Relaxed structures: InGa3N4

One point defect at a time was put into strained InGa3N4: N vacancy (next to 3 Ga and 1 In); In vacancy; H interstitial. The perfect cell has 32 atoms. Its lattice was held, and the atoms relaxed.

InGa3N4 (Amm2), under -0.5% of biaxial strain in the (010) plane ({110} on the underlying cubic axes), relaxed in PBE (VASP):
{"group": "Amm2", "cell": {"a": 3.285, "b": 6.641, "c": 9.334}, "sites": [["Ga", "2a", 0, 0, 0.499], ["Ga", "4e", 0.5, 0.2478, 0.25], ["In", "2a", 0, 0, 0.9985], ["N", "2b", 0.5, 0, 0.1402], ["N", "2b", 0.5, 0, 0.6258], ["N", "4d", 0, 0.2357, 0.3683]]}

A neutral N vacancy (next to 3 Ga and 1 In) in InGa3N4 (Amm2), under -0.5% of biaxial strain in the (010) plane ({110} on the underlying cubic axes), 32-atom cell, spin-polarized, relaxed in PBE (VASP):
31
Lattice="0 0 -6.6407 -4.6672 -6.5705 -3.3203 -4.6672 6.5705 3.3203" pbc="T T T"
N -3.439 -3.303 -8.192
N -5.852 -1.656 -6.66
N -5.832 -4.921 -6.576
Ga -4.647 -3.287 -6.625
N -1.377 -1.62 -6.564
In -0.005 0 -6.622
N -3.444 -3.346 -5.058
Ga -6.993 -1.63 -4.958
Ga -6.993 1.63 -4.958
Ga -2.34 -1.726 -4.89
N -8.113 0 -4.877
Ga -2.34 1.726 -4.89
In -4.411 0 -3.656
N -5.897 -1.577 -3.357
N -5.897 1.577 -3.357
In -4.677 -3.302 -3.299
Ga -9.329 0 -3.305
In -4.677 3.302 -3.299
Ga -6.975 -1.602 -1.731
N -8.117 0 -1.742
Ga -6.975 1.602 -1.731
Ga -2.366 -1.644 -1.605
N -3.47 0 -1.607
Ga -2.366 1.644 -1.605
N -3.439 3.303 -1.551
Ga -4.789 0 -0.18
N -5.852 1.656 -0.019
Ga -4.647 3.287 0.015
N -1.377 1.62 0.077
N -5.832 4.921 0.065
N -3.444 3.346 1.582

A neutral In vacancy in InGa3N4 (Amm2), under -0.5% of biaxial strain in the (010) plane ({110} on the underlying cubic axes), 32-atom cell, spin-polarized, relaxed in PBE (VASP):
{"group": "Imm2", "cell": {"a": 6.641, "b": 13.141, "c": 9.334}, "sites": [["Ga", "2a", 0, 0, 0.497], ["Ga", "2b", 0, 0.5, 0.4997], ["Ga", "4d", 0, 0.25, 0.5012], ["Ga", "8e", 0.2484, 0.3782, 0.7509], ["Ga", "8e", 0.2499, 0.1261, 0.7492], ["In", "2a", 0, 0, 0.9975], ["In", "4d", 0, 0.2581, 0.0035], ["N", "4c", 0.2208, 0, 0.6385], ["N", "4c", 0.2375, 0.5, 0.6284], ["N", "4d", 0, 0.1248, 0.3735], ["N", "4d", 0, 0.1288, 0.861], ["N", "4d", 0, 0.3745, 0.3738], ["N", "4d", 0, 0.3783, 0.8568], ["N", "8e", 0.2352, 0.2514, 0.6325]]}

A neutral H interstitial in InGa3N4 (Amm2), under -0.5% of biaxial strain in the (010) plane ({110} on the underlying cubic axes), 32-atom cell, relaxed in PBE (VASP):
33
Lattice="0 0 -6.6407 -4.6672 -6.5705 -3.3203 -4.6672 6.5705 3.3203" pbc="T T T"
N -3.337 -3.299 -8.163
N -5.786 -4.931 -6.641
Ga -4.603 -3.301 -6.641
N -1.233 -1.668 -6.641
N -5.778 -1.639 -6.641
N -3.337 -3.299 -5.118
Ga -7.021 -1.609 -5.077
N -3.375 -0.023 -5.081
Ga -2.251 -1.65 -5
Ga -6.92 1.611 -4.964
Ga -2.28 1.643 -4.978
N -8.073 0.015 -4.896
In -4.416 -3.36 -3.32
H -6.478 -2.75 -3.32
N -6.054 -1.798 -3.32
In -4.561 -0.092 -3.32
Ga -9.281 -0.005 -3.32
N -5.899 1.525 -3.32
In -4.624 3.223 -3.32
N -8.073 0.015 -1.745
Ga -6.92 1.611 -1.676
Ga -2.28 1.643 -1.663
Ga -2.251 -1.65 -1.641
Ga -7.021 -1.609 -1.564
N -3.375 -0.023 -1.559
N -3.389 3.285 -1.575
In -9.311 0.014 0
Ga -4.592 0.005 0
N -5.777 1.634 0
N -1.257 1.703 0
Ga -4.612 3.285 0
N -5.781 4.923 0
N -3.389 3.285 1.575
